Computed properties of Pt2CoNi5 (Immm)

Pt2CoNi5 was built from PtNi3 (Cmmm; itself made from Ni by substitution) by replacing 16.7% of the Ni by Co in an ordered pattern.

How was it computed?
PBEsol: plane-wave DFT, gave the structure
MACE-MPA-0: machine-learned potential, relaxed for itself

Computing times, on virtual CPUs of a shared Intel Xeon (Granite Rapids) server
Method | k-points | One run
PBEsol | 9×9×9 | 2 min on 4 CPUs
MACE-MPA-0 | n/a | under 1 s on 1 CPU
One run is the wall time to compute the 8-atom cell from scratch, at fixed geometry with those k-points, plus any analysis of its bands, orbitals and charges, which differs between methods.

In a related crystal, the spin moment per atom still moved on a denser k-mesh. The density of states is a broadened average over interpolated bands, and can be 20% or more from the value at the Fermi level itself. Bulk Pt2CoNi5 was computed with parallel spins. At its relaxed geometry under PBEsol, the lower of two antiparallel starts ends about 40 meV per magnetic atom higher, and no other order was tried.

Where are the atoms?
{"space_group": "Immm (No. 71)", "abc_angstrom": [5.091, 5.213, 7.102], "angles": [90, 90, 90], "sites": [["Co", "2a", 0, 0, 0], ["Ni", "2d", 0, 0.5, 0], ["Ni", "8k", 0.25, 0.25, 0.25], ["Pt", "2b", 0.5, 0, 0], ["Pt", "2c", 0, 0, 0.5]]}

What does the calculation predict?
Property | PBEsol | MACE-MPA-0
Formation energy (eV/atom) | −0.023 | −0.027
Spin moment per atom (μB) | 0.72 | n/a
Volume per atom (Å³) | 11.78 | 12.36
Bulk modulus (GPa) | n/a | 219
Density of states within 0.4 eV of E_F (states/eV per atom) | 1.39 | n/a

It has no band gap in PBEsol, and the states at the Fermi level are mainly Ni d and Co d.

What is known of its stability?
At 0 K, MACE-MPA-0 finds no imaginary vibration in a supercell of 64 atoms. Its PBEsol energy of mixing from PtNi3 and PtCo3 in the Cmmm structure is +5 meV/atom.